Monoclinic As2SSeBrCl from first principles

As2SSeBrCl was derived from Sb2SSeI2 (P21/m; itself made from SbSeI by substitution) by replacing I by Br, then replacing Sb by As, then replacing 50% of the Br by Cl in an ordered pattern.

How was it computed?
PBE+D3(BJ): plane-wave DFT (our DFT code), gave the structure
HSE06@PBE: hybrid DFT (GPAW), at the PBE+D3(BJ) geometry
r2SCAN+D3(BJ)-ATM: meta-GGA DFT (our DFT code), relaxed for itself

Computing times, on virtual CPUs of a shared Intel Xeon (Granite Rapids) server
Method | k-points | One run
PBE+D3(BJ) (our DFT code) | 3×7×3 | 2.4 min on 1 CPU
r2SCAN+D3(BJ)-ATM (our DFT code) | 3×7×3 | 2.2 min on 1 CPU
HSE06@PBE (GPAW) | 2×4×2 | not given
One run is the wall time to compute the 12-atom cell from scratch, at fixed geometry with those k-points, plus any analysis of its bands, orbitals and charges, which differs between methods.

The HSE06@PBE k-mesh misses a band edge, which was reached by a step of 0.13 eV along the PBE+D3(BJ) bands. The formation energy's elemental references include the Br2 molecule and the S8 molecule.

What does the calculation predict?
Method | Band gap (eV) | Formation energy (eV/atom) | Volume per atom (Å³) | Harmonic-mean electron mass (m_e)
PBE+D3(BJ) | 1.24 | −0.425 | 23.68 | 0.373
HSE06@PBE | 1.91 | n/a | n/a | n/a
r2SCAN+D3(BJ)-ATM | 1.47 | −0.424 | 24.33 | 0.410

In PBE+D3(BJ) the gap is indirect; the conduction edge is mainly As p. The machine-learned potential MACE-MPA-0+D3(BJ) has no result, as it relaxes the crystal to another structure.

Where are the atoms?
The crystal is monoclinic (Pm). Its primitive cell in POSCAR format:
As2SSeBrCl
1.0
-8.0146 0 -0.0696
0 -3.6963 0
0.0835 0 9.5942
S Se As Br Cl
2 2 4 2 2
Direct
0.1687 0.25 0.0453
0.8397 0.75 0.9622
0.3161 0.75 0.5356
0.6765 0.25 0.4657
0.3965 0.25 0.3583
0.9008 0.25 0.1309
0.5951 0.75 0.6439
0.1081 0.75 0.8772
0.9791 0.25 0.6879
0.5329 0.75 0.1727
0.0193 0.75 0.3063
0.4672 0.25 0.8141